Relaxed structures: InGa2Al3N6

One point defect at a time was put into InGa2Al3N6: N vacancy (site 1 of 6); Ga vacancy (site 1 of 2). The perfect cell has 24 atoms. Its lattice was held, and the atoms relaxed.

InGa2Al3N6 (P1), relaxed in r2SCAN (VASP):
24
Lattice="-0.0072 -3.1908 5.1927 0.0072 -3.1908 -5.1927 8.3468 1.5954 -0.0116" pbc="T T T"
N 1.662 -3.191 -4.501
Al 1.819 -3.191 -2.599
Ga 7.436 -3.192 -2.61
Al 4.667 -1.595 -2.632
N 3.694 -3.191 -2.176
N 6.464 -1.596 -1.978
N 0.977 -4.786 -1.914
N 0.977 -1.595 -1.914
Al 0.881 -4.786 0.012
Ga 6.559 -4.786 -0.015
In 3.673 -3.191 -0.02
Al 0.881 -1.595 0.012
Ga 6.559 -1.595 -0.015
In 3.673 0 -0.02
N 7.471 -3.191 0.616
N 7.471 0 0.616
N 4.802 -4.786 0.717
N 1.655 -3.191 0.691
N 4.802 -1.595 0.717
Al 1.811 -3.191 2.594
Ga 7.429 -3.192 2.583
Al 4.659 -1.595 2.56
N 3.687 -3.191 3.016
N 6.457 -1.596 3.214

InGa2Al3N6 (started in P1), relaxed in PBEsol (VASP) (doubtful: it relaxed to a cell whose proportions differ from the given one's by over 8%):
{"group": "Cm", "cell": {"a": 16.684, "b": 3.192, "c": 5.191, "beta": 90.18}, "sites": [["Al", "2a", 0.2205, 0, 0.5049], ["Al", "2a", 0.3913, 0.5, 0.5], ["Al", "2a", 0.4473, 0, 0.9981], ["Ga", "2a", 0.0548, 0.5, 0.5004], ["Ga", "2a", 0.1071, 0, 0.0009], ["In", "2a", 0.28, 0.5, 0.0032], ["N", "2a", 0.0528, 0.5, 0.8786], ["N", "2a", 0.1124, 0, 0.3786], ["N", "2a", 0.2123, 0, 0.8616], ["N", "2a", 0.2788, 0.5, 0.4174], ["N", "2a", 0.4006, 0.5, 0.8672], ["N", "2a", 0.442, 0, 0.3693]]}

A neutral N vacancy (site 1 of 6) in InGa2Al3N6 (P1), 24-atom cell, spin-polarized, relaxed in r2SCAN (VASP):
23
Lattice="-0.0072 -3.1908 5.1927 0.0072 -3.1908 -5.1927 8.3468 1.5954 -0.0116" pbc="T T T"
N 1.628 -3.209 -4.496
Al 1.81 -3.196 -2.591
Ga 7.431 -3.192 -2.605
Al 4.668 -1.601 -2.637
N 3.687 -3.189 -2.176
N 6.464 -1.592 -1.98
N 0.985 -4.788 -1.903
N 0.965 -1.594 -1.917
Ga 6.619 -4.853 0.002
Al 0.87 -4.785 0.016
In 3.697 -3.185 -0.015
Al 0.811 -1.598 0
Ga 6.623 -1.526 0.002
In 3.66 -0.005 -0.028
N 7.465 -3.191 0.613
N 4.829 -4.804 0.708
N 1.634 -3.174 0.689
N 4.836 -1.575 0.712
Al 1.803 -3.186 2.592
Ga 7.42 -3.191 2.575
Al 4.661 -1.589 2.558
N 3.681 -3.192 3
N 6.456 -1.6 3.214

A neutral N vacancy (site 1 of 6) in InGa2Al3N6 (P1), 24-atom cell, spin-polarized, relaxed in PBEsol (VASP) (doubtful: it relaxed to a cell whose proportions differ from the given one's by over 8%):
23
Lattice="-0.008 -3.1919 5.1913 0.008 -3.1919 -5.1913 8.3419 1.5959 -0.0129" pbc="T T T"
N 1.63 -3.209 -4.497
Al 1.808 -3.195 -2.59
Ga 7.427 -3.193 -2.608
Al 4.668 -1.601 -2.633
N 3.686 -3.19 -2.173
N 6.473 -1.592 -1.979
N 0.973 -4.789 -1.914
N 0.956 -1.595 -1.916
Al 0.87 -4.787 0.012
Ga 6.614 -4.85 0.003
In 3.693 -3.188 -0.016
Al 0.806 -1.599 0.003
Ga 6.616 -1.532 0.003
In 3.656 -0.004 -0.028
N 7.456 -3.191 0.615
N 4.829 -4.807 0.703
N 1.634 -3.176 0.687
N 4.833 -1.576 0.706
Al 1.8 -3.19 2.591
Ga 7.418 -3.192 2.572
Al 4.659 -1.59 2.561
N 3.68 -3.193 3.002
N 6.464 -1.6 3.214

A neutral Ga vacancy (site 1 of 2) in InGa2Al3N6 (P1), 24-atom cell, spin-polarized, relaxed in r2SCAN (VASP):
23
Lattice="-0.0072 -3.1908 5.1927 0.0072 -3.1908 -5.1927 8.3468 1.5954 -0.0116" pbc="T T T"
N 1.666 -3.2 -4.494
Al 1.851 -3.166 -2.618
Al 4.651 -1.576 -2.626
N 3.71 -3.18 -2.17
N 1 -1.601 -1.937
N 6.373 -1.429 -1.911
N 1.243 -4.784 -1.823
Al 0.881 -4.789 0.045
Ga 6.535 -4.762 -0.001
In 3.66 -3.188 -0.022
Al 0.907 -1.593 -0.013
Ga 6.536 -1.624 -0.001
In 3.688 0.002 -0.029
N 7.456 0 0.381
N 7.472 -3.194 0.607
N 4.779 -4.774 0.732
N 1.64 -3.181 0.696
N 4.781 -1.602 0.734
Al 1.807 -3.215 2.572
Ga 7.46 -3.201 2.577
Al 4.63 -1.607 2.565
N 3.643 -3.188 3.019
N 6.361 -1.773 3.278
